Relaxed structures: WRh

Films of WRh with (110) faces were cut to different thicknesses. Each has the bulk's composition, and bare surfaces. Indices refer to the conventional cell of the ordered crystal (P4/mmm). On the cubic axes of the simpler crystal in which Rh and W aren't told apart, (110) is of the type {100}. The in-plane lattice was held at the bulk's, and all atoms relaxed.

The (110) surface of WRh (P4/mmm), 5.8 Å film, relaxed in r2SCAN (VASP):
6
Lattice="3.9049 0 0 0 3.8809 0 0 0 16.86" pbc="T T F"
Rh 1.952 0 6.563
W 0 1.94 6.586
W 0 0 8.43
Rh 1.952 1.94 8.43
Rh 1.952 0 10.297
W 0 1.94 10.274

The (110) surface of WRh (P4/mmm), 5.8 Å film, relaxed in PBEsol (GPAW):
6
Lattice="3.8863 0 0 0 3.8639 0 0 0 16.86" pbc="T T F"
Rh 1.943 0 6.568
W 0 1.932 6.586
W 0 0 8.43
Rh 1.943 1.932 8.43
Rh 1.943 0 10.292
W 0 1.932 10.274

The (110) surface of WRh (P4/mmm), 7.7 Å film, relaxed in r2SCAN (VASP):
8
Lattice="3.9049 0 0 0 3.8809 0 0 0 18.79" pbc="T T F"
Rh 1.952 0 6.553
W 0 1.94 6.608
W 0 0 8.355
Rh 1.952 1.94 8.422
Rh 1.952 0 10.368
W 0 1.94 10.435
W 0 0 12.182
Rh 1.952 1.94 12.237

The (110) surface of WRh (P4/mmm), 7.7 Å film, relaxed in PBEsol (GPAW):
8
Lattice="3.8863 0 0 0 3.8639 0 0 0 18.79" pbc="T T F"
Rh 1.943 0 6.563
W 0 1.932 6.616
W 0 0 8.365
Rh 1.943 1.932 8.425
Rh 1.943 0 10.365
W 0 1.932 10.425
W 0 0 12.174
Rh 1.943 1.932 12.227

The (110) surface of WRh (P4/mmm), 9.7 Å film, relaxed in r2SCAN (VASP):
10
Lattice="3.9049 0 0 0 3.8809 0 0 0 20.72" pbc="T T F"
Rh 1.952 0 6.553
W 0 1.94 6.612
W 0 0 8.36
Rh 1.952 1.94 8.431
Rh 1.952 0 10.36
W 0 1.94 10.36
Rh 1.952 1.94 12.289
W 0 0 12.36
W 0 1.94 14.108
Rh 1.952 0 14.167

The (110) surface of WRh (P4/mmm), 9.7 Å film, relaxed in PBEsol (GPAW):
10
Lattice="3.8863 0 0 0 3.8639 0 0 0 20.72" pbc="T T F"
Rh 1.943 0 6.566
W 0 1.932 6.624
W 0 0 8.37
Rh 1.943 1.932 8.438
Rh 1.943 0 10.36
W 0 1.932 10.36
W 0 0 12.35
Rh 1.943 1.932 12.282
W 0 1.932 14.096
Rh 1.943 0 14.154

The (110) surface of WRh (P4/mmm), 11.6 Å film, relaxed in r2SCAN (VASP):
12
Lattice="3.9049 0 0 0 3.8809 0 0 0 22.65" pbc="T T F"
Rh 1.952 0 6.55
W 0 1.94 6.603
W 0 0 8.356
Rh 1.952 1.94 8.42
Rh 1.952 0 10.366
W 0 1.94 10.376
W 0 0 12.274
Rh 1.952 1.94 12.284
Rh 1.952 0 14.23
W 0 1.94 14.294
W 0 0 16.047
Rh 1.952 1.94 16.1

The (110) surface of WRh (P4/mmm), 11.6 Å film, relaxed in PBEsol (GPAW):
12
Lattice="3.8863 0 0 0 3.8639 0 0 0 22.65" pbc="T T F"
Rh 1.943 0 6.566
W 0 1.932 6.619
W 0 0 8.371
Rh 1.943 1.932 8.431
Rh 1.943 0 10.369
W 0 1.932 10.378
W 0 0 12.272
Rh 1.943 1.932 12.281
Rh 1.943 0 14.219
W 0 1.932 14.279
W 0 0 16.031
Rh 1.943 1.932 16.084
